Crystal record: MgMnSe2 (Cm)

The starting structure is that of MgSe (P6_3mc), with 1/2 of the Mg replaced by Mn in one ordered arrangement.

How was it computed?
The geometry is from PBE (VASP, 500 eV cutoff) under symmetry constraints. Values from the machine-learned potential PET-OMat-S+D3(BJ) follow a separate relaxation.

Computing times, on virtual CPUs of a shared server
Method | k-points | One run
PBE (VASP) | 6×6×3 | 2.7 min on 12 CPUs
PET-OMat-S+D3(BJ) | n/a | under 1 s on 1 CPU
One run is the wall time to compute the 12-atom cell from scratch, at fixed geometry with those k-points, plus any analysis of its bands, orbitals and charges, which differs between methods.

The formation energy's elemental references include antiferromagnetic fcc Mn. The spins were started parallel, and another order may lie lower.

Where are the atoms?
data_MgMnSe2
_symmetry_space_group_name_H-M 'Cm'
_symmetry_Int_Tables_number 8
_cell_length_a 15.492
_cell_length_b 4.234
_cell_length_c 9.98
_cell_angle_alpha 90
_cell_angle_beta 104.88
_cell_angle_gamma 90
loop_
_atom_site_label
_atom_site_fract_x
_atom_site_fract_y
_atom_site_fract_z
Mg1 0.7773 0 0.5525
Mg2 0.4463 0 0.8888
Mg3 0.7229 0 0.9456
Mn1 0.3898 0 0.2766
Mn2 0.0558 0 0.6109
Mn3 0.1112 0 0.2227
Se1 0.2631 0 0.3988
Se2 0.9852 0 0.3479
Se3 0.931 0 0.7348
Se4 0.65 0 0.6799
Se5 0.5973 0 0.0752
Se6 0.32 0 0.0165

What is known of its stability?
At 0 K, PET-OMat-S+D3(BJ) finds no imaginary vibration in a supercell of 24 atoms.

What does the calculation predict?
Property | PBE | PET-OMat-S+D3(BJ)
Band gap (eV) | 0.88 | n/a
Formation energy (eV/atom) | −0.826 | −0.812
Spin moment per atom (μB) | 1.25 | n/a
Volume per atom (Å³) | 26.36 | 25.22
Bulk modulus (GPa) | n/a | 51

In PBE the valence edge is mainly Se p and Mn d; the conduction edge is mainly Mn d.